Relaxed structures: BeHg3Te4

Films of BeHg3Te4 with (100) faces were cut to different thicknesses. Each has the bulk's composition, and bare surfaces. The in-plane lattice was held at the bulk's, and all atoms relaxed.

BeHg3Te4 (I-42m), relaxed in HSE06 (VASP):
{"group": "I-42m", "cell": {"a": 6.324, "c": 12.591}, "sites": [["Be", "2b", 0, 0, 0.5], ["Hg", "2a", 0, 0, 0], ["Hg", "4d", 0, 0.5, 0.25], ["Te", "8i", 0.2236, 0.2236, 0.6138]]}

The (100) surface of BeHg3Te4 (I-42m), 6.3 Å film, relaxed in HSE06 (VASP):
16
Lattice="12.5904 0 0 0 6.3245 0 0 0 18.9548" pbc="T T F"
Te 11.157 2.107 5.813
Te 1.433 4.217 5.813
Hg 1.917 0.075 7.156
Hg 10.673 6.25 7.156
Be 0 3.162 7.445
Te 1.602 2.026 9.027
Te 10.988 4.299 9.027
Hg 6.295 3.162 9.128
Hg 0 0 9.827
Te 7.898 1.136 9.928
Te 4.693 5.188 9.928
Be 6.295 0 11.509
Hg 8.212 3.087 11.798
Hg 4.378 3.237 11.798
Te 4.862 1.055 13.142
Te 7.728 5.269 13.142

The (100) surface of BeHg3Te4 (I-42m), 6.3 Å film, relaxed in PBEsol (Quantum ESPRESSO):
16
Lattice="12.517 0 0 0 6.2885 0 0 0 18.9548" pbc="T T F"
Te 11.271 2.083 6.249
Te 1.246 4.205 6.249
Hg 1.76 0.183 7.502
Hg 10.757 6.105 7.502
Be 0 3.144 8.024
Hg 6.259 3.144 8.75
Te 7.902 1.103 9.438
Te 4.615 5.186 9.438
Te 1.643 2.042 9.517
Te 10.874 4.247 9.517
Hg 0 0 10.205
Be 6.259 0 10.931
Hg 8.019 2.961 11.453
Hg 4.499 3.328 11.453
Te 5.013 1.061 12.706
Te 7.504 5.227 12.706

The (100) surface of BeHg3Te4 (I-42m), 6.3 Å film, relaxed in r2SCAN (VASP):
16
Lattice="12.6066 0 0 0 6.3449 0 0 0 18.9548" pbc="T T F"
Te 11.164 2.115 5.996
Te 1.442 4.23 5.996
Hg 1.908 0.061 7.371
Hg 10.699 6.284 7.371
Be 0 3.172 7.629
Hg 6.303 3.172 8.93
Te 1.608 2.046 9.219
Te 10.999 4.299 9.219
Te 7.911 1.127 9.736
Te 4.695 5.218 9.736
Hg 0 0 10.025
Be 6.303 0 11.325
Hg 8.211 3.111 11.584
Hg 4.395 3.233 11.584
Te 4.861 1.058 12.958
Te 7.745 5.287 12.958

The (100) surface of BeHg3Te4 (I-42m), 9.4 Å film, relaxed in HSE06 (VASP):
24
Lattice="12.5904 0 0 0 6.3245 0 0 0 22.0962" pbc="T T F"
Te 11.096 2.185 6.058
Te 1.494 4.139 6.058
Hg 10.633 0.105 7.542
Hg 1.957 6.219 7.542
Be 0 3.162 7.644
Hg 6.295 3.162 9.035
Te 1.381 1.831 9.318
Te 11.209 4.493 9.318
Te 7.9 1.148 9.551
Te 4.69 5.176 9.551
Hg 0 0 11.048
Be 6.295 0 11.048
Hg 3.272 3.162 11.048
Hg 9.318 3.162 11.048
Te 4.69 1.148 12.545
Te 7.9 5.176 12.545
Te 11.209 1.831 12.778
Te 1.381 4.493 12.778
Hg 6.295 3.162 13.061
Be 0 3.162 14.452
Hg 1.957 0.105 14.554
Hg 10.633 6.219 14.554
Te 1.494 2.185 16.039
Te 11.096 4.139 16.039

The (100) surface of BeHg3Te4 (I-42m), 9.4 Å film, relaxed in PBEsol (Quantum ESPRESSO):
24
Lattice="12.517 0 0 0 6.2885 0 0 0 22.0962" pbc="T T F"
Te 11.083 2.197 6.101
Te 1.434 4.091 6.101
Hg 10.605 0.101 7.574
Hg 1.912 6.188 7.574
Be 0 3.144 7.75
Hg 6.259 3.144 9.101
Te 1.39 1.836 9.362
Te 11.128 4.452 9.362
Te 7.87 1.106 9.535
Te 4.647 5.182 9.535
Hg 0 0 11.048
Be 6.259 0 11.048
Hg 3.326 3.144 11.048
Hg 9.191 3.144 11.048
Te 4.647 1.106 12.562
Te 7.87 5.182 12.562
Te 11.128 1.836 12.734
Te 1.39 4.452 12.734
Hg 6.259 3.144 12.995
Be 0 3.144 14.346
Hg 1.912 0.101 14.523
Hg 10.605 6.188 14.523
Te 1.434 2.197 15.996
Te 11.083 4.091 15.996

The (100) surface of BeHg3Te4 (I-42m), 9.4 Å film, relaxed in r2SCAN (VASP):
24
Lattice="12.6066 0 0 0 6.3449 0 0 0 22.0962" pbc="T T F"
Te 11.108 2.182 6.045
Te 1.499 4.163 6.045
Hg 10.681 0.104 7.549
Hg 1.926 6.241 7.549
Be 0 3.172 7.629
Hg 6.303 3.172 9.061
Te 1.388 1.848 9.321
Te 11.218 4.497 9.321
Te 7.914 1.14 9.531
Te 4.693 5.205 9.531
Hg 0 0 11.048
Be 6.303 0 11.048
Hg 3.312 3.172 11.048
Hg 9.294 3.172 11.048
Te 4.693 1.14 12.565
Te 7.914 5.205 12.565
Te 11.218 1.848 12.775
Te 1.388 4.497 12.775
Hg 6.303 3.172 13.036
Hg 1.926 0.104 14.547
Be 0 3.172 14.467
Hg 10.681 6.241 14.547
Te 1.499 2.182 16.051
Te 11.108 4.163 16.051

The (100) surface of BeHg3Te4 (I-42m), 12.6 Å film, relaxed in HSE06 (VASP) (doubtful: the cells may differ in a second way, such as a distortion that only some of them made, so their differences needn't come from the stated change):
32
Lattice="12.5904 0 0 0 6.3245 0 0 0 25.2377" pbc="T T F"
Hg 6.295 3.162 5.822
Te 11.722 1.112 6.565
Te 0.868 5.212 6.565
Be 0 3.162 7.98
Hg 9.766 0.229 8.424
Hg 2.825 6.095 8.424
Te 7.555 1.453 9.421
Te 5.035 4.872 9.421
Te 1.508 1.972 9.47
Te 11.082 4.352 9.47
Hg 0 0 11.03
Be 6.295 0 10.957
Hg 9.177 2.935 11.115
Hg 3.414 3.39 11.115
Te 4.873 1.418 12.455
Te 7.718 4.906 12.455
Te 11.168 1.744 12.782
Te 1.423 4.581 12.782
Hg 2.882 0.228 14.123
Hg 9.709 6.097 14.123
Hg 6.295 3.162 14.208
Be 0 3.162 14.281
Te 7.803 1.19 15.767
Te 1.26 1.709 15.816
Te 11.33 4.615 15.816
Te 4.787 5.134 15.767
Hg 3.47 2.933 16.814
Hg 9.12 3.391 16.814
Be 6.295 0 17.257
Te 5.427 2.05 18.673
Te 7.164 4.274 18.673
Hg 0 0 19.416

The (100) surface of BeHg3Te4 (I-42m), 12.6 Å film, relaxed in PBEsol (Quantum ESPRESSO) (doubtful: the cells may differ in a second way, such as a distortion that only some of them made, so their differences needn't come from the stated change):
32
Lattice="12.517 0 0 0 6.2885 0 0 0 25.2377" pbc="T T F"
Hg 6.259 3.144 6.335
Te 11.64 1.125 6.623
Te 0.877 5.164 6.623
Be 0 3.144 7.991
Hg 9.708 0.257 8.49
Hg 2.809 6.031 8.49
Te 7.472 1.471 9.448
Te 5.045 4.817 9.448
Te 1.511 1.974 9.496
Te 11.006 4.314 9.496
Hg 0 0 10.982
Be 6.259 0 10.988
Hg 9.117 2.909 11.148
Hg 3.4 3.379 11.148
Te 4.858 1.412 12.474
Te 7.659 4.877 12.474
Te 11.117 1.733 12.764
Te 1.401 4.556 12.764
Hg 2.859 0.235 14.089
Hg 9.658 6.053 14.089
Be 0 3.144 14.25
Hg 6.259 3.144 14.255
Te 7.769 1.17 15.741
Te 4.748 5.118 15.741
Te 1.214 1.673 15.789
Te 11.303 4.615 15.789
Hg 3.45 2.887 16.747
Hg 9.068 3.401 16.747
Be 6.259 0 17.247
Te 5.381 2.02 18.614
Te 7.136 4.269 18.614
Hg 0 0 18.903

The (100) surface of BeHg3Te4 (I-42m), 12.6 Å film, relaxed in r2SCAN (VASP) (doubtful: the cells may differ in a second way, such as a distortion that only some of them made, so their differences needn't come from the stated change):
32
Lattice="12.6066 0 0 0 6.3449 0 0 0 25.2377" pbc="T T F"
Hg 6.303 3.172 6.089
Te 11.729 1.122 6.538
Te 0.877 5.223 6.538
Be 0 3.172 7.969
Hg 9.791 0.247 8.422
Hg 2.816 6.098 8.422
Te 7.562 1.468 9.411
Te 5.044 4.876 9.411
Te 1.535 1.996 9.459
Te 11.071 4.349 9.459
Be 6.303 0 10.944
Hg 0 0 10.963
Hg 9.178 2.906 11.154
Hg 3.428 3.439 11.154
Te 4.894 1.435 12.457
Te 7.713 4.91 12.457
Te 11.197 1.737 12.78
Te 1.409 4.608 12.78
Hg 2.875 0.266 14.083
Hg 9.732 6.078 14.083
Be 0 3.172 14.294
Hg 6.303 3.172 14.275
Te 7.839 1.177 15.779
Te 1.259 1.704 15.827
Te 11.348 4.641 15.827
Te 4.768 5.168 15.779
Hg 3.488 2.925 16.816
Hg 9.119 3.42 16.816
Be 6.303 0 17.269
Te 5.426 2.05 18.699
Te 7.18 4.295 18.699
Hg 0 0 19.148

The (100) surface of BeHg3Te4 (I-42m), 15.7 Å film, relaxed in HSE06 (VASP) (doubtful: the cells may differ in a second way, such as a distortion that only some of them made, so their differences needn't come from the stated change):
40
Lattice="12.5904 0 0 0 6.3245 0 0 0 28.3792" pbc="T T F"
Hg 6.295 3.162 5.792
Te 11.728 1.116 6.555
Te 0.863 5.208 6.555
Be 0 3.162 7.983
Hg 9.777 0.24 8.422
Hg 2.813 6.084 8.422
Te 7.56 1.47 9.39
Te 5.03 4.854 9.39
Te 1.491 1.953 9.481
Te 11.099 4.371 9.481
Be 6.295 0 10.906
Hg 0 0 11.088
Hg 9.163 2.978 11.089
Hg 3.428 3.346 11.089
Te 4.915 1.393 12.428
Te 7.676 4.932 12.428
Te 11.112 1.751 12.785
Te 1.478 4.573 12.785
Hg 3.179 0 14.19
Hg 9.411 0 14.19
Be 0 3.162 14.19
Hg 6.295 3.162 14.19
Te 1.478 1.751 15.594
Te 11.112 4.573 15.594
Te 7.676 1.393 15.951
Te 4.915 4.932 15.951
Hg 0 0 17.291
Hg 3.428 2.978 17.29
Hg 9.163 3.346 17.29
Be 6.295 0 17.473
Te 11.099 1.953 18.898
Te 1.491 4.371 18.898
Te 5.03 1.47 18.989
Te 7.56 4.854 18.989
Hg 2.813 0.24 19.957
Hg 9.777 6.084 19.957
Be 0 3.162 20.396
Te 0.863 1.116 21.824
Te 11.728 5.208 21.824
Hg 6.295 3.162 22.587

The (100) surface of BeHg3Te4 (I-42m), 15.7 Å film, relaxed in PBEsol (Quantum ESPRESSO) (doubtful: the cells may differ in a second way, such as a distortion that only some of them made, so their differences needn't come from the stated change):
40
Lattice="12.517 0 0 0 6.2885 0 0 0 28.3792" pbc="T T F"
Hg 6.259 3.144 6.308
Te 11.646 1.129 6.616
Te 0.871 5.159 6.616
Be 0 3.144 7.998
Hg 9.722 0.266 8.492
Hg 2.795 6.022 8.492
Te 7.482 1.495 9.419
Te 5.035 4.793 9.419
Te 1.491 1.955 9.516
Te 11.027 4.333 9.516
Be 6.259 0 10.926
Hg 0 0 11.051
Hg 9.113 2.943 11.139
Hg 3.404 3.346 11.139
Te 4.888 1.377 12.439
Te 7.629 4.912 12.439
Te 11.061 1.731 12.792
Te 1.456 4.557 12.792
Hg 3.161 0 14.19
Hg 9.356 0 14.19
Be 0 3.144 14.19
Hg 6.259 3.144 14.19
Te 1.456 1.731 15.587
Te 11.061 4.557 15.587
Te 7.629 1.377 15.94
Te 4.888 4.912 15.94
Hg 3.404 2.943 17.24
Hg 9.113 3.346 17.24
Hg 0 0 17.329
Be 6.259 0 17.453
Te 11.027 1.955 18.863
Te 1.491 4.333 18.863
Te 5.035 1.495 18.96
Te 7.482 4.793 18.96
Hg 2.795 0.266 19.887
Hg 9.722 6.022 19.887
Be 0 3.144 20.381
Te 0.871 1.129 21.763
Te 11.646 5.159 21.763
Hg 6.259 3.144 22.071

The (100) surface of BeHg3Te4 (I-42m), 15.7 Å film, relaxed in r2SCAN (VASP) (doubtful: the cells may differ in a second way, such as a distortion that only some of them made, so their differences needn't come from the stated change):
40
Lattice="12.6066 0 0 0 6.3449 0 0 0 28.3792" pbc="T T F"
Hg 6.303 3.172 6.047
Te 11.734 1.126 6.52
Te 0.873 5.219 6.52
Be 0 3.172 7.959
Hg 9.801 0.258 8.414
Hg 2.806 6.087 8.414
Te 7.564 1.487 9.37
Te 5.042 4.858 9.37
Te 1.514 1.974 9.462
Te 11.093 4.37 9.462
Be 6.303 0 10.886
Hg 0 0 11.021
Hg 9.164 2.956 11.112
Hg 3.443 3.389 11.112
Te 4.918 1.394 12.42
Te 7.689 4.951 12.42
Te 11.136 1.745 12.777
Te 1.47 4.6 12.777
Hg 3.183 0 14.19
Hg 9.424 0 14.19
Be 0 3.172 14.19
Hg 6.303 3.172 14.19
Te 1.47 1.745 15.602
Te 11.136 4.6 15.602
Te 7.689 1.394 15.959
Te 4.918 4.951 15.959
Hg 3.443 2.956 17.267
Hg 9.164 3.389 17.267
Hg 0 0 17.358
Be 6.303 0 17.493
Te 11.093 1.974 18.917
Te 1.514 4.37 18.917
Te 5.042 1.487 19.009
Te 7.564 4.858 19.009
Hg 2.806 0.258 19.965
Hg 9.801 6.087 19.965
Be 0 3.172 20.42
Te 0.873 1.126 21.859
Te 11.734 5.219 21.859
Hg 6.303 3.172 22.332
